Relaxed structures: VSi

The crystal structure of VSi was changed from Cmmm to Amm2 or zinc blende. The composition was held, and the atoms and the lattice relaxed within each structure's symmetry.

VSi (Amm2), relaxed in PBE (VASP):
{"group": "Amm2", "cell": {"a": 3.882, "b": 3.003, "c": 4.532}, "sites": [["Si", "2b", 0.5, 0, 0.6192], ["V", "2a", 0, 0, 0.9823]]}

VSi (F-43m), spin-polarized, unstable to distortion according to a learned potential, relaxed in PBE (VASP):
{"group": "F-43m", "cell": {"a": 5.53}, "sites": [["Si", "4d", 0.25, 0.25, 0.75], ["V", "4a", 0, 0, 0]]}
